Relaxed structures: Y2SnN

One point defect at a time was put into Y2SnN: N vacancy; Sn vacancy. The perfect cell has 28 atoms. Its lattice was held, and the atoms relaxed.

Y2SnN (R-3m), relaxed in optPBE-vdW (VASP):
{"group": "R-3m", "cell": {"a": 3.558, "c": 22.999}, "sites": [["N", "3b", 0, 0, 0.5], ["Sn", "3a", 0, 0, 0], ["Y", "6c", 0, 0, 0.224]]}

A neutral N vacancy in Y2SnN (R-3m), 28-atom cell, relaxed in r2SCAN (VASP):
{"group": "R-3", "cell": {"a": 9.393, "c": 22.832}, "sites": [["N", "18f", 0.0466, 0.2373, 0.1666], ["Sn", "3a", 0, 0, 0], ["Sn", "18f", 0.0496, 0.2364, 0.6665], ["Y", "6c", 0, 0, 0.2237], ["Y", "18f", 0.0457, 0.2383, 0.8912], ["Y", "18f", 0.0502, 0.2495, 0.4408]]}

A neutral N vacancy in Y2SnN (R-3m), 28-atom cell, relaxed in PBEsol (VASP):
{"group": "R-3", "cell": {"a": 9.255, "c": 22.824}, "sites": [["N", "18f", 0.047, 0.8092, 0.6666], ["Sn", "3b", 0, 0, 0.5], ["Sn", "18f", 0.0476, 0.8114, 0.1665], ["Y", "6c", 0, 0, 0.2767], ["Y", "18f", 0.0464, 0.808, 0.3907], ["Y", "18f", 0.0497, 0.8013, 0.9416]]}

A neutral N vacancy in Y2SnN (R-3m), 28-atom cell, relaxed in optPBE-vdW (VASP):
{"group": "R-3", "cell": {"a": 9.414, "c": 22.999}, "sites": [["N", "18f", 0.0467, 0.2374, 0.1667], ["Sn", "3a", 0, 0, 0], ["Sn", "18f", 0.048, 0.2371, 0.6665], ["Y", "6c", 0, 0, 0.2236], ["Y", "18f", 0.0462, 0.2384, 0.8908], ["Y", "18f", 0.0497, 0.2482, 0.4413]]}

A neutral Sn vacancy in Y2SnN (R-3m), 28-atom cell, relaxed in r2SCAN (VASP):
{"group": "R-3", "cell": {"a": 9.393, "c": 22.832}, "sites": [["N", "3b", 0, 0, 0.5], ["N", "18f", 0.0463, 0.241, 0.1679], ["Sn", "18f", 0.0604, 0.2602, 0.6666], ["Y", "6c", 0, 0, 0.2266], ["Y", "18f", 0.0458, 0.2372, 0.889], ["Y", "18f", 0.0488, 0.2374, 0.4414]]}

A neutral Sn vacancy in Y2SnN (R-3m), 28-atom cell, relaxed in PBEsol (VASP):
{"group": "R-3", "cell": {"a": 9.255, "c": 22.824}, "sites": [["N", "3b", 0, 0, 0.5], ["N", "18f", 0.0459, 0.8064, 0.1673], ["Sn", "18f", 0.0575, 0.8041, 0.6667], ["Y", "6c", 0, 0, 0.2249], ["Y", "18f", 0.0463, 0.8078, 0.8894], ["Y", "18f", 0.0482, 0.8106, 0.4423]]}

A neutral Sn vacancy in Y2SnN (R-3m), 28-atom cell, relaxed in optPBE-vdW (VASP):
{"group": "R-3", "cell": {"a": 9.414, "c": 22.999}, "sites": [["N", "3b", 0, 0, 0.5], ["N", "18f", 0.046, 0.2404, 0.1676], ["Sn", "18f", 0.0589, 0.2561, 0.6667], ["Y", "6c", 0, 0, 0.2256], ["Y", "18f", 0.046, 0.2376, 0.8894], ["Y", "18f", 0.0485, 0.2376, 0.4419]]}
